Crystal record: LiCuFBr (R3m)

This crystal was derived from LiAgClBr (R3m; itself made from AgCl by substitution) by replacing Ag by Cu, then replacing Cl by F.

Structure relaxed by PBE in the program VASP. Also run on that structure: the hybrid PBE0 (VASP) and r2SCAN (GPAW). Relaxed separately: the machine-learned potential PET-MAD-S 1.6.

Computing times, on virtual CPUs of a shared server
Method | k-points | One run
PBE (VASP) | 8×8×8 | not given
r2SCAN (GPAW) | 8×8×8 | 4.2 min on 2 CPUs
PBE0 (VASP) | 5×5×5 | not given
PET-MAD-S 1.6 | n/a | under 1 s on 1 CPU
One run is the wall time to compute the 4-atom cell from scratch, at fixed geometry with those k-points, plus any analysis of its bands, orbitals and charges, which differs between methods.

A machine-learned potential finds that this structure, once disturbed, distorts and gains at least 86 meV per atom. The formation energy's elemental references include the Br2 molecule.

The crystal is trigonal, R3m (No. 160, hexagonal axes), with a = 3.702 Å, c = 18.421 Å. Its sites are Li 3a (0, 0, 0.4589); F 3a (0, 0, 0.8074); Br 3a (0, 0, 0.3138); Cu 3a (0, 0, 0.9200). Li has 1 Br at 2.67 and 3 F at 2.16 Å; Cu has 3 Br at 2.41 and 1 F at 2.07 Å.

At 0 K, PBE finds no imaginary vibration at the zone centre, though PET-MAD-S 1.6 finds it unstable, with imaginary vibration in a supercell of 32 atoms (down to 61i cm⁻¹).

Property | Method and value
Band gap (eV) | PBE gives 0.82, PBE0 gives 3.07, r2SCAN gives 1.12
Formation energy (eV/atom) | PBE gives −1.414, PET-MAD-S 1.6 gives −1.556
Volume per atom (Å³) | PBE gives 18.22, PET-MAD-S 1.6 gives 17.66
Bulk modulus (GPa) | PET-MAD-S 1.6 gives 34
Highest TO phonon at Γ (cm⁻¹) | PBE gives 310, PET-MAD-S 1.6 gives 347

In PBE the gap is direct; the valence edge is mainly Cu d and Br p.